Relaxed structures: LiBiO3

Biaxial strain was applied to LiBiO3 in the (0001) plane. Positive strain is tensile. The atoms and the rest of the lattice relaxed, so that the only stress is the imposed one.

LiBiO3 (R-3c), -1% biaxial strain in the (0001) plane, relaxed in PBEsol (VASP):
{"group": "R-3c", "cell": {"a": 5.35, "c": 14.361}, "sites": [["Bi", "6b", 0, 0, 0], ["Li", "6a", 0, 0, 0.25], ["O", "18e", 0, 0.3527, 0.25]]}

LiBiO3 (R-3c), -2% biaxial strain in the (0001) plane, relaxed in PBEsol (VASP):
{"group": "R-3c", "cell": {"a": 5.296, "c": 14.507}, "sites": [["Bi", "6b", 0, 0, 0], ["Li", "6a", 0, 0, 0.25], ["O", "18e", 0, 0.352, 0.25]]}

LiBiO3 (R-3c), -3% biaxial strain in the (0001) plane, relaxed in PBEsol (VASP):
{"group": "R-3c", "cell": {"a": 5.242, "c": 14.653}, "sites": [["Bi", "6b", 0, 0, 0], ["Li", "6a", 0, 0, 0.25], ["O", "18e", 0, 0.3514, 0.25]]}

LiBiO3 (R-3c), -3% biaxial strain in the (0001) plane, other dimensions held, relaxed in PBEsol (VASP):
{"group": "R-3c", "cell": {"a": 5.242, "c": 14.225}, "sites": [["Bi", "6b", 0, 0, 0], ["Li", "6a", 0, 0, 0.25], ["O", "18e", 0, 0.3489, 0.25]]}
